Cubic VNbW2 from first principles

VNbW2 was built from TaNbW2 (F-43m; itself made from TaW3 by substitution) by replacing Ta by V.

How was it computed?
Quantum ESPRESSO relaxed the cell in PBEsol, with PseudoDojo 0.4.1 norm-conserving PBEsol pseudopotentials, cutoffs of 80 Ry for the orbitals and 320 Ry for the density, and Gaussian smearing of 0.1 eV. A copy was also relaxed with the machine-learned potential PET-OMat-S.

Computing times, on virtual CPUs of a shared server
Method | k-points | One run
PBEsol (Quantum ESPRESSO) | 11×11×11 | 2 min on 2 CPUs
LAK (VASP) | 11×11×11 | not given
PET-OMat-S | n/a | under 1 s on 1 CPU
One run is the wall time to compute the 4-atom cell from scratch, at fixed geometry with those k-points, plus any analysis of its bands, orbitals and charges, which differs between methods.

The density of states is a broadened average over interpolated bands, and can be 20% or more from the value at the Fermi level itself. The Fermi velocity is from interpolated bands, which at times puts it 10 to 20% too low.

What does the calculation predict?
Property | PBEsol | PET-OMat-S
Formation energy (eV/atom) | −0.059 | −0.042
Volume per atom (Å³) | 15.41 | 15.97
Bulk modulus (GPa) | n/a | 229
Density of states at E_F (states/eV per atom) | 0.74 | n/a
Mean Fermi velocity (10⁵ m/s) | 6.2 | n/a

It has no band gap in PBEsol, and the states at the Fermi level are mainly V d and W d.

What is known of its stability?
At 0 K, PET-OMat-S finds no imaginary vibration in a supercell of 32 atoms.

Where are the atoms?
The crystal is cubic (F-43m). Its primitive cell in extended XYZ format, in Å:
4
Lattice="0 3.1354 3.1354 3.1354 0 3.1354 3.1354 3.1354 0" pbc="T T T"
Nb 1.568 1.568 1.568
V 0 0 0
W 4.703 4.703 4.703
W 3.135 3.135 3.135